Orthorhombic Sn5Cd2Se3Te4 from first principles

Sn5Cd2Se3Te4 was built from Pb5Zn2Se3Te4 (Imm2; itself made from PbTe by substitution) by replacing Pb by Sn, then replacing Zn by Cd.

How was it computed?
PBEsol: plane-wave DFT (VASP), gave the structure
PET-OMAD-S: machine-learned potential, relaxed for itself
r2SCAN: meta-GGA DFT (VASP), at the PBEsol geometry

Computing times, on virtual CPUs of a shared Intel Xeon server
Method | k-points | One run
PBEsol (VASP) | 7×7×7 | 3.1 min on 8 CPUs
r2SCAN (VASP) | 7×7×7 | 5 min on 16 CPUs
PET-OMAD-S | n/a | under 1 s on 1 CPU
One run is the wall time to compute the 14-atom cell from scratch, at fixed geometry with those k-points, plus any analysis of its bands, orbitals and charges, which differs between methods.

The density of states is a broadened average over interpolated bands, and can be 20% or more from the value at the Fermi level itself.

Where are the atoms?
The crystal is orthorhombic (Imm2). Its primitive cell in POSCAR format:
Sn5Cd2Se3Te4
1.0
-4.2972 0 0
0 6.1167 0
2.1486 -3.0583 -14.8819
Cd Se Te Sn
2 3 4 5
Direct
0.5751 0.0751 0.1502
0.1422 0.6422 0.2844
0.0077 0.0077 0.0154
0.281 0.281 0.562
0.1393 0.1393 0.2785
0.8606 0.8606 0.7213
0.7097 0.7097 0.4195
0.5757 0.5757 0.1514
0.4266 0.4266 0.8532
0.8486 0.3486 0.6972
0.7083 0.2083 0.4167
0.4384 0.9384 0.8767
0.2863 0.7863 0.5725
0.0005 0.5005 0.001

What does the calculation predict?
Formation energy (eV/atom): PBEsol gives −0.329, PET-OMAD-S gives −0.340
Volume per atom (Å³): PBEsol gives 27.94, PET-OMAD-S gives 27.79
Density of states within 0.4 eV of E_F (states/eV per atom): PBEsol gives 0.19, r2SCAN gives 0.14

It has no band gap in PBEsol.

What is known of its stability?
At 0 K, PET-OMAD-S finds it unstable, with imaginary vibration at the zone centre (down to 50i cm⁻¹).